Relaxed structures: Y2Ni3ZnGe4

In Y2Ni3ZnGe4, one Zn atom in 4 was replaced by Al or In. All runs used one cell of 40 atoms, in which the atoms and the lattice relaxed.

Y2Ni3ZnGe4 (P-4m2), relaxed in HISS:
{"group": "P-4m2", "cell": {"a": 4.042, "c": 9.802}, "sites": [["Ge", "1c", 0.5, 0.5, 0.5], ["Ge", "1d", 0, 0, 0.5], ["Ge", "2g", 0, 0.5, 0.8555], ["Ni", "1a", 0, 0, 0], ["Ni", "2g", 0, 0.5, 0.6188], ["Y", "2g", 0, 0.5, 0.2554], ["Zn", "1b", 0.5, 0.5, 0]]}

Al substituting for Zn in Y2Ni3ZnGe4 (P-4m2), 1 in 4, relaxed in r2SCAN:
{"group": "I-4m2", "cell": {"a": 8.078, "c": 19.927}, "sites": [["Al", "2a", 0, 0, 0], ["Ge", "2c", 0, 0.5, 0.25], ["Ge", "2d", 0, 0.5, 0.75], ["Ge", "4e", 0, 0, 0.2507], ["Ge", "8h", 0.2494, 0.2506, 0.75], ["Ge", "8i", 0, 0.2502, 0.5714], ["Ge", "8i", 0, 0.252, 0.0738], ["Ni", "8g", 0.2443, 0.2443, 0], ["Ni", "8i", 0, 0.2496, 0.1899], ["Ni", "8i", 0, 0.2503, 0.6883], ["Y", "8i", 0, 0.2489, 0.3719], ["Y", "8i", 0, 0.2512, 0.8708], ["Zn", "2b", 0, 0, 0.5], ["Zn", "4f", 0, 0.5, 0.5]]}

Al substituting for Zn in Y2Ni3ZnGe4 (P-4m2), 1 in 4, relaxed in PBEsol:
{"group": "I-4m2", "cell": {"a": 8.027, "c": 19.813}, "sites": [["Al", "2a", 0, 0, 0], ["Ge", "2c", 0, 0.5, 0.25], ["Ge", "2d", 0, 0.5, 0.75], ["Ge", "4e", 0, 0, 0.2508], ["Ge", "8h", 0.2493, 0.2507, 0.75], ["Ge", "8i", 0, 0.2502, 0.5713], ["Ge", "8i", 0, 0.2527, 0.0738], ["Ni", "8g", 0.2451, 0.2451, 0], ["Ni", "8i", 0, 0.2495, 0.1896], ["Ni", "8i", 0, 0.2504, 0.6879], ["Y", "8i", 0, 0.2489, 0.372], ["Y", "8i", 0, 0.251, 0.871], ["Zn", "2b", 0, 0, 0.5], ["Zn", "4f", 0, 0.5, 0.5001]]}

Al substituting for Zn in Y2Ni3ZnGe4 (P-4m2), 1 in 4, relaxed in HSE06:
{"group": "I-4m2", "cell": {"a": 8.089, "c": 19.858}, "sites": [["Al", "2a", 0, 0, 0], ["Ge", "2c", 0, 0.5, 0.25], ["Ge", "2d", 0, 0.5, 0.75], ["Ge", "4e", 0, 0, 0.2506], ["Ge", "8h", 0.2494, 0.2506, 0.75], ["Ge", "8i", 0, 0.2501, 0.572], ["Ge", "8i", 0, 0.2515, 0.0741], ["Ni", "8g", 0.2446, 0.2446, 0], ["Ni", "8i", 0, 0.2496, 0.1908], ["Ni", "8i", 0, 0.2501, 0.6895], ["Y", "8i", 0, 0.2491, 0.372], ["Y", "8i", 0, 0.2512, 0.871], ["Zn", "2b", 0, 0, 0.5], ["Zn", "4f", 0, 0.5, 0.5001]]}

In substituting for Zn in Y2Ni3ZnGe4 (P-4m2), 1 in 4, relaxed in r2SCAN:
{"group": "I-4m2", "cell": {"a": 8.117, "c": 19.967}, "sites": [["Ge", "2c", 0, 0.5, 0.25], ["Ge", "2d", 0, 0.5, 0.75], ["Ge", "4e", 0, 0, 0.2505], ["Ge", "8h", 0.2492, 0.2508, 0.75], ["Ge", "8i", 0, 0.2498, 0.5722], ["Ge", "8i", 0, 0.2622, 0.0759], ["In", "2a", 0, 0, 0], ["Ni", "8g", 0.2494, 0.2494, 0.5], ["Ni", "8i", 0, 0.2497, 0.1909], ["Ni", "8i", 0, 0.2504, 0.6891], ["Y", "8i", 0, 0.2466, 0.3708], ["Y", "8i", 0, 0.2518, 0.8694], ["Zn", "2b", 0, 0, 0.5], ["Zn", "4f", 0, 0.5, 0.5014]]}

In substituting for Zn in Y2Ni3ZnGe4 (P-4m2), 1 in 4, relaxed in PBEsol:
{"group": "I-4m2", "cell": {"a": 8.065, "c": 19.842}, "sites": [["Ge", "2c", 0, 0.5, 0.25], ["Ge", "2d", 0, 0.5, 0.75], ["Ge", "4e", 0, 0, 0.2506], ["Ge", "8h", 0.2491, 0.2509, 0.75], ["Ge", "8i", 0, 0.2496, 0.5722], ["Ge", "8i", 0, 0.2629, 0.0758], ["In", "2a", 0, 0, 0], ["Ni", "8g", 0.2495, 0.2495, 0.5], ["Ni", "8i", 0, 0.2496, 0.1906], ["Ni", "8i", 0, 0.2505, 0.6887], ["Y", "8i", 0, 0.2467, 0.3709], ["Y", "8i", 0, 0.2515, 0.8697], ["Zn", "2b", 0, 0, 0.5], ["Zn", "4f", 0, 0.5, 0.5017]]}

In substituting for Zn in Y2Ni3ZnGe4 (P-4m2), 1 in 4, relaxed in HSE06:
{"group": "I-4m2", "cell": {"a": 8.128, "c": 19.896}, "sites": [["Ge", "2c", 0, 0.5, 0.25], ["Ge", "2d", 0, 0.5, 0.75], ["Ge", "4e", 0, 0, 0.2505], ["Ge", "8h", 0.2492, 0.2508, 0.75], ["Ge", "8i", 0, 0.2498, 0.5727], ["Ge", "8i", 0, 0.2615, 0.0764], ["In", "2a", 0, 0, 0], ["Ni", "8g", 0.2498, 0.2498, 0.5], ["Ni", "8i", 0, 0.2497, 0.192], ["Ni", "8i", 0, 0.2504, 0.6902], ["Y", "8i", 0, 0.2468, 0.371], ["Y", "8i", 0, 0.2518, 0.8695], ["Zn", "2b", 0, 0, 0.5], ["Zn", "4f", 0, 0.5, 0.5013]]}

In substituting for Zn in Y2Ni3ZnGe4 (P-4m2), 1 in 4, relaxed in HISS:
{"group": "I-4m2", "cell": {"a": 8.09, "c": 19.816}, "sites": [["Ge", "2c", 0, 0.5, 0.25], ["Ge", "2d", 0, 0.5, 0.75], ["Ge", "4e", 0, 0, 0.2505], ["Ge", "8h", 0.2492, 0.2508, 0.75], ["Ge", "8i", 0, 0.2499, 0.5725], ["Ge", "8i", 0, 0.2612, 0.0762], ["In", "2a", 0, 0, 0], ["Ni", "8g", 0.2499, 0.2499, 0], ["Ni", "8i", 0, 0.2498, 0.1921], ["Ni", "8i", 0, 0.2504, 0.6903], ["Y", "8i", 0, 0.2468, 0.3712], ["Y", "8i", 0, 0.252, 0.8697], ["Zn", "2b", 0, 0, 0.5], ["Zn", "4f", 0, 0.5, 0.5012]]}
